Orthorhombic NbVWMo3N6 from first principles

This crystal was derived from Nb2WMo3N6 (Amm2; itself made from NbN by substitution) by replacing 50% of the Nb by V in an ordered pattern.

We optimised the atoms and lattice with plane-wave PBEsol in Quantum ESPRESSO, keeping the symmetry. For comparison we relaxed it with the machine-learned potential SevenNet-l3i5 and PBE (VASP).

Computing times, on virtual CPUs of a shared server
Method | k-points | One run
PBEsol (Quantum ESPRESSO) | 10×5×10 | 4.2 min on 16 CPUs
PBE (VASP) | 10×5×10 | not given
r2SCAN+rVV10 (VASP) | 10×5×10 | not given
SevenNet-l3i5 | n/a | 1 s on 1 CPU
One run is the wall time to compute the 12-atom cell from scratch, at fixed geometry with those k-points, plus any analysis of its bands, orbitals and charges, which differs between methods.

The density of states is a broadened average over interpolated bands, and can be 20% or more from the value at the Fermi level itself.

The crystal is orthorhombic (Amm2). Its primitive cell in fractional coordinates:
a, b, c = 2.845, 5.605, 7.516 Å; α, β, γ = 90°, 100.91°, 90°
N 0.4426 0.7583 0.8852
N 0.4426 0.2417 0.8852
N 0.7799 0.7593 0.5597
N 0.7799 0.2407 0.5597
N 0.1107 0.7513 0.2213
N 0.1107 0.2487 0.2213
V 0.8898 0 0.7797
Nb 0.2224 0.5 0.4449
Mo 0.8911 0.5 0.7821
Mo 0.5537 0 0.1074
Mo 0.5537 0.5 0.1073
W 0.223 0 0.446

At 0 K, SevenNet-l3i5 finds no imaginary vibration in a supercell of 24 atoms. Its PBEsol energy of mixing from Nb2WMo3N6 and V2WMo3N6 in the Amm2 structure is +9 meV/atom.

Property | PBEsol | SevenNet-l3i5 | PBE
Formation energy (eV/atom) | −0.808 | −0.547 | −0.580
Volume per atom (Å³) | 9.81 | 10.21 | 10.10
Bulk modulus (GPa) | n/a | 327 | n/a
Density of states within 0.4 eV of E_F (states/eV per atom) | 0.47 | n/a | 0.50

It has no band gap in PBEsol, and the states at the Fermi level are mainly Mo d and V d.